Relaxed structures: NbFeIrAl

One point defect at a time was put into NbFeIrAl: Nb vacancy; Ir-on-Nb antisite; Ir vacancy. The perfect cell has 32 atoms. Its lattice was held, and the atoms relaxed.

NbFeIrAl (F-43m), spin-polarized, relaxed in PBEsol (VASP):
{"group": "F-43m", "cell": {"a": 6.064}, "sites": [["Al", "4b", 0, 0, 0.5], ["Fe", "4d", 0.25, 0.25, 0.75], ["Ir", "4c", 0.25, 0.25, 0.25], ["Nb", "4a", 0, 0, 0]]}

NbFeIrAl (F-43m), spin-polarized, relaxed in LDA (our DFT code):
{"group": "F-43m", "cell": {"a": 6.018}, "sites": [["Al", "4b", 0, 0, 0.5], ["Fe", "4d", 0.25, 0.25, 0.75], ["Ir", "4c", 0.25, 0.25, 0.25], ["Nb", "4a", 0, 0, 0]]}

A neutral Nb vacancy in NbFeIrAl (F-43m), 32-atom cell, spin-polarized, relaxed in PBEsol (VASP):
{"group": "F-43m", "cell": {"a": 12.127}, "sites": [["Al", "4c", 0.25, 0.25, 0.25], ["Al", "4d", 0.25, 0.25, 0.75], ["Al", "24f", 0, 0, 0.2429], ["Fe", "16e", 0.1228, 0.1228, 0.6228], ["Fe", "16e", 0.1279, 0.1279, 0.1279], ["Ir", "16e", 0.1245, 0.1245, 0.3755], ["Ir", "16e", 0.1266, 0.1266, 0.8734], ["Nb", "4b", 0, 0, 0.5], ["Nb", "24g", 0.0003, 0.25, 0.25]]}

A neutral Nb vacancy in NbFeIrAl (F-43m), 32-atom cell, spin-polarized, relaxed in LDA (our DFT code):
{"group": "F-43m", "cell": {"a": 12.036}, "sites": [["Al", "4c", 0.25, 0.25, 0.25], ["Al", "4d", 0.25, 0.25, 0.75], ["Al", "24f", 0, 0, 0.2425], ["Fe", "16e", 0.1228, 0.1228, 0.6228], ["Fe", "16e", 0.128, 0.128, 0.128], ["Ir", "16e", 0.1244, 0.1244, 0.3756], ["Ir", "16e", 0.1263, 0.1263, 0.8737], ["Nb", "4b", 0, 0, 0.5], ["Nb", "24g", 0.0004, 0.25, 0.25]]}

A neutral Nb vacancy in NbFeIrAl (F-43m), 32-atom cell, spin-polarized, relaxed in r2SCAN (our DFT code) (doubtful):
{"group": "F-43m", "cell": {"a": 12.217}, "sites": [["Al", "4c", 0.25, 0.25, 0.25], ["Al", "4d", 0.25, 0.25, 0.75], ["Al", "24f", 0, 0, 0.2494], ["Fe", "16e", 0.1113, 0.1113, 0.1113], ["Fe", "16e", 0.1226, 0.1226, 0.6226], ["Ir", "16e", 0.1258, 0.1258, 0.3742], ["Ir", "16e", 0.1285, 0.1285, 0.8715], ["Nb", "4b", 0, 0, 0.5], ["Nb", "24g", 0, 0.25, 0.25]]}

A neutral Ir-on-Nb antisite in NbFeIrAl (F-43m), 32-atom cell, spin-polarized, relaxed in PBEsol (VASP):
{"group": "F-43m", "cell": {"a": 12.127}, "sites": [["Al", "4c", 0.25, 0.25, 0.25], ["Al", "4d", 0.25, 0.25, 0.75], ["Al", "24f", 0, 0, 0.246], ["Fe", "16e", 0.1226, 0.1226, 0.6226], ["Fe", "16e", 0.1227, 0.1227, 0.1227], ["Ir", "4a", 0, 0, 0], ["Ir", "16e", 0.1246, 0.1246, 0.3754], ["Ir", "16e", 0.1279, 0.1279, 0.8721], ["Nb", "4b", 0, 0, 0.5], ["Nb", "24g", 0.0001, 0.25, 0.25]]}

A neutral Ir-on-Nb antisite in NbFeIrAl (F-43m), 32-atom cell, spin-polarized, relaxed in LDA (our DFT code):
{"group": "F-43m", "cell": {"a": 12.036}, "sites": [["Al", "4c", 0.25, 0.25, 0.25], ["Al", "4d", 0.25, 0.25, 0.75], ["Al", "24f", 0, 0, 0.2457], ["Fe", "16e", 0.1225, 0.1225, 0.6225], ["Fe", "16e", 0.1229, 0.1229, 0.1229], ["Ir", "4a", 0, 0, 0], ["Ir", "16e", 0.1247, 0.1247, 0.3753], ["Ir", "16e", 0.1278, 0.1278, 0.8722], ["Nb", "4b", 0, 0, 0.5], ["Nb", "24g", 0.0002, 0.25, 0.25]]}

A neutral Ir-on-Nb antisite in NbFeIrAl (F-43m), 32-atom cell, spin-polarized, relaxed in r2SCAN (our DFT code):
{"group": "F-43m", "cell": {"a": 12.217}, "sites": [["Al", "4c", 0.25, 0.25, 0.25], ["Al", "4d", 0.25, 0.25, 0.75], ["Al", "24f", 0, 0, 0.2465], ["Fe", "16e", 0.1209, 0.1209, 0.1209], ["Fe", "16e", 0.1229, 0.1229, 0.6229], ["Ir", "4a", 0, 0, 0], ["Ir", "16e", 0.1247, 0.1247, 0.3753], ["Ir", "16e", 0.128, 0.128, 0.872], ["Nb", "4b", 0, 0, 0.5], ["Nb", "24g", 0.0001, 0.25, 0.25]]}

A neutral Ir vacancy in NbFeIrAl (F-43m), 32-atom cell, spin-polarized, relaxed in PBEsol (VASP):
{"group": "F-43m", "cell": {"a": 12.127}, "sites": [["Al", "16e", 0.1229, 0.1229, 0.8771], ["Al", "16e", 0.1269, 0.1269, 0.3731], ["Fe", "4c", 0.25, 0.25, 0.25], ["Fe", "4d", 0.25, 0.25, 0.75], ["Fe", "24f", 0, 0, 0.2514], ["Ir", "4b", 0, 0, 0.5], ["Ir", "24g", 0.0011, 0.25, 0.25], ["Nb", "16e", 0.117, 0.117, 0.117], ["Nb", "16e", 0.1254, 0.1254, 0.6254]]}

A neutral Ir vacancy in NbFeIrAl (F-43m), 32-atom cell, spin-polarized, relaxed in LDA (our DFT code):
{"group": "F-43m", "cell": {"a": 12.036}, "sites": [["Al", "16e", 0.123, 0.123, 0.877], ["Al", "16e", 0.127, 0.127, 0.373], ["Fe", "4c", 0.25, 0.25, 0.25], ["Fe", "4d", 0.25, 0.25, 0.75], ["Fe", "24f", 0, 0, 0.2512], ["Ir", "4b", 0, 0, 0.5], ["Ir", "24g", 0.0012, 0.25, 0.25], ["Nb", "16e", 0.1167, 0.1167, 0.1167], ["Nb", "16e", 0.1253, 0.1253, 0.6253]]}

A neutral Ir vacancy in NbFeIrAl (F-43m), 32-atom cell, spin-polarized, relaxed in r2SCAN (our DFT code):
{"group": "F-43m", "cell": {"a": 12.217}, "sites": [["Al", "16e", 0.1236, 0.1236, 0.8764], ["Al", "16e", 0.1269, 0.1269, 0.3731], ["Fe", "4c", 0.25, 0.25, 0.25], ["Fe", "4d", 0.25, 0.25, 0.75], ["Fe", "24f", 0, 0, 0.2515], ["Ir", "4b", 0, 0, 0.5], ["Ir", "24g", 0.0005, 0.25, 0.25], ["Nb", "16e", 0.1172, 0.1172, 0.1172], ["Nb", "16e", 0.1253, 0.1253, 0.6253]]}
